Relaxed structures: Cu5In

In Cu5In, every Cu atom was replaced by Co, Ni, Ag or Au. Each began in the structure of Cu5In, and the atoms and the lattice relaxed within its symmetry.

Cu5In (P-62m), relaxed in PBEsol (our DFT code):
{"group": "P-62m", "cell": {"a": 4.574, "c": 4.252}, "sites": [["Cu", "2c", "1/3", "2/3", 0], ["Cu", "3g", 0, 0.3602, 0.5], ["In", "1a", 0, 0, 0]]}

Cu5In (P-62m), relaxed in LDA (VASP):
{"group": "P-62m", "cell": {"a": 4.524, "c": 4.211}, "sites": [["Cu", "2c", "1/3", "2/3", 0], ["Cu", "3g", 0, 0.3601, 0.5], ["In", "1a", 0, 0, 0]]}

Cu5In (P-62m), relaxed in MS-B86bl (VASP):
{"group": "P-62m", "cell": {"a": 4.601, "c": 4.256}, "sites": [["Cu", "2c", "1/3", "2/3", 0], ["Cu", "3g", 0, 0.3593, 0.5], ["In", "1a", 0, 0, 0]]}

Co5In (P-62m), spin-polarized, relaxed in r2SCAN (our DFT code):
{"group": "P-62m", "cell": {"a": 4.55, "c": 4.139}, "sites": [["Co", "2c", "1/3", "2/3", 0], ["Co", "3g", 0, 0.3823, 0.5], ["In", "1a", 0, 0, 0]]}

Co5In (P-62m), spin-polarized, relaxed in HSE06 (our DFT code) (doubtful):
{"group": "P-62m", "cell": {"a": 4.63, "c": 4.32}, "sites": [["Co", "2c", "1/3", "2/3", 0], ["Co", "3g", 0, 0.3847, 0.5], ["In", "1a", 0, 0, 0]]}

Ni5In (P-62m), spin-polarized, relaxed in r2SCAN (our DFT code) (doubtful):
{"group": "P-62m", "cell": {"a": 4.485, "c": 4.129}, "sites": [["In", "1a", 0, 0, 0], ["Ni", "2c", "1/3", "2/3", 0], ["Ni", "3g", 0, 0.3732, 0.5]]}

Ni5In (P-62m), spin-polarized, relaxed in HSE06 (our DFT code) (doubtful):
{"group": "P-62m", "cell": {"a": 4.54, "c": 4.201}, "sites": [["In", "1a", 0, 0, 0], ["Ni", "2c", "1/3", "2/3", 0], ["Ni", "3g", 0, 0.349, 0.5]]}

Ag5In (P-62m), relaxed in PBEsol (our DFT code):
{"group": "P-62m", "cell": {"a": 5.023, "c": 4.756}, "sites": [["Ag", "2c", "1/3", "2/3", 0], ["Ag", "3g", 0, 0.336, 0.5], ["In", "1a", 0, 0, 0]]}

Au5In (P-62m), relaxed in PBEsol (our DFT code):
{"group": "P-62m", "cell": {"a": 5.049, "c": 4.773}, "sites": [["Au", "2c", "1/3", "2/3", 0], ["Au", "3g", 0, 0.3342, 0.5], ["In", "1a", 0, 0, 0]]}

Au5In (P-62m), relaxed in MS-B86bl (VASP):
{"group": "P-62m", "cell": {"a": 5.048, "c": 4.797}, "sites": [["Au", "2c", "1/3", "2/3", 0], ["Au", "3g", 0, 0.3343, 0.5], ["In", "1a", 0, 0, 0]]}

Au5In (P-62m), relaxed in HSE06 (our DFT code):
{"group": "P-62m", "cell": {"a": 5.103, "c": 4.809}, "sites": [["Au", "2c", "1/3", "2/3", 0], ["Au", "3g", 0, 0.333, 0.5], ["In", "1a", 0, 0, 0]]}

Au5In (P-62m), relaxed in AM05 (SIESTA):
{"group": "P-62m", "cell": {"a": 5.063, "c": 4.786}, "sites": [["Au", "2c", "1/3", "2/3", 0], ["Au", "3g", 0, 0.3353, 0.5], ["In", "1a", 0, 0, 0]]}

Ni5In (P-62m), held on the lattice of Cu5In, spin-polarized, relaxed in PBEsol (our DFT code):
{"group": "P-62m", "cell": {"a": 4.574, "c": 4.252}, "sites": [["In", "1a", 0, 0, 0], ["Ni", "2c", "1/3", "2/3", 0], ["Ni", "3g", 0, 0.381, 0.5]]}

Ni5In (P-62m), held on the lattice of Cu5In, spin-polarized, relaxed in r2SCAN (our DFT code) (doubtful):
{"group": "P-62m", "cell": {"a": 4.594, "c": 4.276}, "sites": [["In", "1a", 0, 0, 0], ["Ni", "2c", "1/3", "2/3", 0], ["Ni", "3g", 0, 0.3863, 0.5]]}
